Computed properties of Pd3Ag6Sn2Bi (P3m1)

This crystal was derived from Ni3Cu6Sn2Bi (P3m1; itself made from Cu3Sn by substitution) by replacing Cu by Ag, then replacing Ni by Pd.

Method
r2SCAN: meta-GGA DFT, gave the structure
HSE06: hybrid DFT, relaxed for itself
PBEsol: plane-wave DFT, relaxed for itself

Computing times, on virtual CPUs of a shared AMD EPYC server
Method | k-points | One run
r2SCAN | 9×9×3 | 2.2 min on 1 CPU
PBEsol | 9×9×3 | 85 s on 1 CPU
r2SCAN+rVV10 | 9×9×3 | 73 s on 1 CPU
HSE06 | 9×9×3 | 80 s on 12 CPUs
One run is the wall time to compute the 12-atom cell from scratch, at fixed geometry with those k-points, plus any analysis of its bands, orbitals and charges, which differs between methods.

A machine-learned potential finds that this structure, once disturbed, distorts and gains at least 19 meV per atom. HSE06 tends to make a metal's bands too wide and its moments too large, so a GGA is often nearer to measurement. The density of states is a broadened average over interpolated bands, and can be 20% or more from the value at the Fermi level itself.

Structure
data_Pd3Ag6Sn2Bi
_symmetry_space_group_name_H-M 'P3m1'
_symmetry_Int_Tables_number 156
_cell_length_a 4.649
_cell_length_b 4.649
_cell_length_c 11.928
_cell_angle_alpha 90
_cell_angle_beta 90
_cell_angle_gamma 120
loop_
_atom_site_label
_atom_site_fract_x
_atom_site_fract_y
_atom_site_fract_z
Pd1 0 0 0.5035
Pd2 0.6667 0.3333 0.141
Pd3 0.3333 0.6667 0.3677
Ag1 0 0 0.7455
Ag2 0 0 0.2587
Ag3 0.6667 0.3333 0.8982
Ag4 0.6667 0.3333 0.6597
Ag5 0.3333 0.6667 0.1351
Ag6 0.3333 0.6667 0.8268
Sn1 0.6667 0.3333 0.37
Sn2 0.3333 0.6667 0.5863
Bi1 0 0 0.0075

Properties
Method | Formation energy (eV/atom) | Volume per atom (Å³) | Density of states within 0.4 eV of E_F (states/eV per atom)
r2SCAN | −0.104 | 18.61 | 0.30
HSE06 | −0.208 | 18.59 | 0.24
PBEsol | −0.139 | 17.96 | 0.31

It has no band gap in r2SCAN. It has none in HSE06 either.

Stability
At 0 K, the machine-learned potential PET-OMat-S finds it unstable against strain.